Monoclinic WMo2Ni2 from first principles

The starting structure is that of Mo (Fm-3m), with 2/5 of the Mo replaced by Ni and 1/5 of the Mo replaced by W in one ordered arrangement.

How was it computed?
PBE: plane-wave DFT (VASP), gave the structure

Computing times, on virtual CPUs of a shared server
Method | k-points | One run
PBE (VASP) | 13×13×13 | 3.6 min on 4 CPUs
One run is the wall time to compute the 5-atom cell from scratch, at fixed geometry with those k-points, plus any analysis of its bands, orbitals and charges, which differs between methods.

The density of states is a broadened average over interpolated bands, and can be 20% or more from the value at the Fermi level itself. The properties listed below are for a state with no moment on Ni.

Where are the atoms?
data_WMo2Ni2
_symmetry_space_group_name_H-M 'C2/m'
_symmetry_Int_Tables_number 12
_cell_length_a 8.805
_cell_length_b 2.634
_cell_length_c 6.682
_cell_angle_alpha 90
_cell_angle_beta 115.82
_cell_angle_gamma 90
loop_
_atom_site_label
_atom_site_fract_x
_atom_site_fract_y
_atom_site_fract_z
Ni1 0.3954 0 0.0987
Mo1 0.1817 0 0.2705
W1 0 0 0.5

What does the calculation predict?
Method | Formation energy (eV/atom) | Volume per atom (Å³) | Density of states at E_F (states/eV per atom)
PBE | 0.085 | 13.95 | 0.68

It has no band gap in PBE, and the states at the Fermi level are mainly Mo d and Ni d. The machine-learned potential SevenNet-l3i5 has no result, as it relaxes the parent to another structure. The force field EAM has no result, as it relaxes the parent to another structure.

What is known of its stability?
In PBE it is unstable against its elements.